Relaxed structures: InBP2

Biaxial strain was applied to InBP2 in the (0001) plane. Positive strain is tensile. Indices refer to the conventional cell of the ordered crystal (P3m1). The atoms and the rest of the lattice relaxed, so that the only stress is the imposed one.

InBP2 (P3m1), relaxed in r2SCAN (VASP):
{"group": "P3m1", "cell": {"a": 3.646, "c": 12.614}, "sites": [["B", "1a", 0, 0, 0.9835], ["B", "1b", "1/3", "2/3", 0.7757], ["In", "1a", 0, 0, 0.5268], ["In", "1b", "1/3", "2/3", 0.2347], ["P", "1a", 0, 0, 0.1385], ["P", "1a", 0, 0, 0.727], ["P", "1b", "1/3", "2/3", 0.4304], ["P", "1b", "1/3", "2/3", 0.9333]]}

InBP2 (P3m1), relaxed in PBEsol (VASP):
{"group": "P3m1", "cell": {"a": 3.604, "c": 12.595}, "sites": [["B", "1a", 0, 0, 0.9809], ["B", "1b", "1/3", "2/3", 0.7752], ["In", "1a", 0, 0, 0.53], ["In", "1b", "1/3", "2/3", 0.2353], ["P", "1a", 0, 0, 0.1361], ["P", "1a", 0, 0, 0.7294], ["P", "1b", "1/3", "2/3", 0.4302], ["P", "1b", "1/3", "2/3", 0.9329]]}

InBP2 (P3m1), -1.5% biaxial strain in the (0001) plane, relaxed in r2SCAN (VASP):
{"group": "P3m1", "cell": {"a": 3.591, "c": 12.673}, "sites": [["B", "1a", 0, 0, 0.9825], ["B", "1b", "1/3", "2/3", 0.7759], ["In", "1a", 0, 0, 0.5289], ["In", "1b", "1/3", "2/3", 0.2355], ["P", "1a", 0, 0, 0.1367], ["P", "1a", 0, 0, 0.7279], ["P", "1b", "1/3", "2/3", 0.4297], ["P", "1b", "1/3", "2/3", 0.9329]]}

InBP2 (P3m1), -1.5% biaxial strain in the (0001) plane, relaxed in PBEsol (VASP):
{"group": "P3m1", "cell": {"a": 3.55, "c": 12.672}, "sites": [["B", "1a", 0, 0, 0.98], ["B", "1b", "1/3", "2/3", 0.7756], ["In", "1a", 0, 0, 0.532], ["In", "1b", "1/3", "2/3", 0.2361], ["P", "1a", 0, 0, 0.1342], ["P", "1a", 0, 0, 0.7302], ["P", "1b", "1/3", "2/3", 0.4294], ["P", "1b", "1/3", "2/3", 0.9324]]}

InBP2 (P3m1), -0.75% biaxial strain in the (0001) plane, relaxed in r2SCAN (VASP):
{"group": "P3m1", "cell": {"a": 3.618, "c": 12.642}, "sites": [["B", "1a", 0, 0, 0.983], ["B", "1b", "1/3", "2/3", 0.7758], ["In", "1a", 0, 0, 0.5278], ["In", "1b", "1/3", "2/3", 0.2351], ["P", "1a", 0, 0, 0.1376], ["P", "1a", 0, 0, 0.7274], ["P", "1b", "1/3", "2/3", 0.4301], ["P", "1b", "1/3", "2/3", 0.9331]]}

InBP2 (P3m1), -0.75% biaxial strain in the (0001) plane, relaxed in PBEsol (VASP):
{"group": "P3m1", "cell": {"a": 3.577, "c": 12.631}, "sites": [["B", "1a", 0, 0, 0.9804], ["B", "1b", "1/3", "2/3", 0.7754], ["In", "1a", 0, 0, 0.531], ["In", "1b", "1/3", "2/3", 0.2357], ["P", "1a", 0, 0, 0.1352], ["P", "1a", 0, 0, 0.7298], ["P", "1b", "1/3", "2/3", 0.4298], ["P", "1b", "1/3", "2/3", 0.9327]]}

InBP2 (P3m1), +0.75% biaxial strain in the (0001) plane, relaxed in r2SCAN (VASP):
{"group": "P3m1", "cell": {"a": 3.673, "c": 12.585}, "sites": [["B", "1a", 0, 0, 0.984], ["B", "1b", "1/3", "2/3", 0.7755], ["In", "1a", 0, 0, 0.5258], ["In", "1b", "1/3", "2/3", 0.2343], ["P", "1a", 0, 0, 0.1393], ["P", "1a", 0, 0, 0.7266], ["P", "1b", "1/3", "2/3", 0.4308], ["P", "1b", "1/3", "2/3", 0.9335]]}

InBP2 (P3m1), +0.75% biaxial strain in the (0001) plane, relaxed in PBEsol (VASP):
{"group": "P3m1", "cell": {"a": 3.631, "c": 12.562}, "sites": [["B", "1a", 0, 0, 0.9813], ["B", "1b", "1/3", "2/3", 0.775], ["In", "1a", 0, 0, 0.5289], ["In", "1b", "1/3", "2/3", 0.2349], ["P", "1a", 0, 0, 0.137], ["P", "1a", 0, 0, 0.7291], ["P", "1b", "1/3", "2/3", 0.4306], ["P", "1b", "1/3", "2/3", 0.9331]]}

InBP2 (P3m1), +1.5% biaxial strain in the (0001) plane, relaxed in r2SCAN (VASP):
{"group": "P3m1", "cell": {"a": 3.7, "c": 12.557}, "sites": [["B", "1a", 0, 0, 0.9845], ["B", "1b", "1/3", "2/3", 0.7754], ["In", "1a", 0, 0, 0.5249], ["In", "1b", "1/3", "2/3", 0.234], ["P", "1a", 0, 0, 0.1402], ["P", "1a", 0, 0, 0.7263], ["P", "1b", "1/3", "2/3", 0.4312], ["P", "1b", "1/3", "2/3", 0.9336]]}

InBP2 (P3m1), +1.5% biaxial strain in the (0001) plane, relaxed in PBEsol (VASP):
{"group": "P3m1", "cell": {"a": 3.658, "c": 12.529}, "sites": [["B", "1a", 0, 0, 0.9818], ["B", "1b", "1/3", "2/3", 0.7749], ["In", "1a", 0, 0, 0.5279], ["In", "1b", "1/3", "2/3", 0.2345], ["P", "1a", 0, 0, 0.1379], ["P", "1a", 0, 0, 0.7287], ["P", "1b", "1/3", "2/3", 0.431], ["P", "1b", "1/3", "2/3", 0.9333]]}

InBP2 (P3m1), +1.5% biaxial strain in the (0001) plane, other dimensions held, relaxed in r2SCAN (VASP):
{"group": "P3m1", "cell": {"a": 3.7, "c": 12.613}, "sites": [["B", "1a", 0, 0, 0.9846], ["B", "1b", "1/3", "2/3", 0.7757], ["In", "1a", 0, 0, 0.525], ["In", "1b", "1/3", "2/3", 0.2339], ["P", "1a", 0, 0, 0.1399], ["P", "1a", 0, 0, 0.7263], ["P", "1b", "1/3", "2/3", 0.431], ["P", "1b", "1/3", "2/3", 0.9336]]}

InBP2 (P3m1), +1.5% biaxial strain in the (0001) plane, other dimensions held, relaxed in PBEsol (VASP):
{"group": "P3m1", "cell": {"a": 3.658, "c": 12.594}, "sites": [["B", "1a", 0, 0, 0.982], ["B", "1b", "1/3", "2/3", 0.7752], ["In", "1a", 0, 0, 0.528], ["In", "1b", "1/3", "2/3", 0.2344], ["P", "1a", 0, 0, 0.1377], ["P", "1a", 0, 0, 0.7287], ["P", "1b", "1/3", "2/3", 0.4308], ["P", "1b", "1/3", "2/3", 0.9332]]}
